MnCoPd (I4mm)

This crystal was modelled from FeCoPd (Imm2; itself made from Co by substitution) by replacing Fe by Mn.

The geometry is from PBE (VASP, 500 eV cutoff) under symmetry constraints. Values from the machine-learned potential MACE-MPA-0 follow a separate relaxation.

Computing times, on virtual CPUs of a shared server
Method | k-points | One run
PBE (VASP) | 12×12×12 | 2.8 min on 1 CPU
MACE-MPA-0 | n/a | under 1 s on 1 CPU
One run is the wall time to compute the 3-atom cell from scratch, at fixed geometry with those k-points, plus any analysis of its bands, orbitals and charges, which differs between methods.

The density of states is a broadened average over interpolated bands, and can be 20% or more from the value at the Fermi level itself. The formation energy's elemental references include antiferromagnetic fcc Mn. The Fermi velocity is from interpolated bands, which at times puts it 10 to 20% too low. The spins were started parallel, and another order may lie lower.

The crystal is tetragonal, I4mm (No. 107), with a = 2.927 Å, c = 9.347 Å. Its sites are Mn 2a (0, 0, 0.321); Co 2a (0, 0, 0.678); Pd 2a (0, 0, 0.000).

Property | PBE | MACE-MPA-0
Formation energy (eV/atom) | 0.042 | 0.021
Spin moment per atom (μB) | 1.75 | n/a
Volume per atom (Å³) | 13.35 | 13.43
Bulk modulus (GPa) | n/a | 130
Density of states at E_F (states/eV per atom) | 1.20 | n/a
Mean Fermi velocity (10⁵ m/s) | 2.5 | n/a

It has no band gap in PBE, and the states at the Fermi level are mainly Co d, Mn d and Pd d.

At 0 K, MACE-MPA-0 finds no imaginary vibration in a supercell of 12 atoms. In PBE it is unstable against its elements.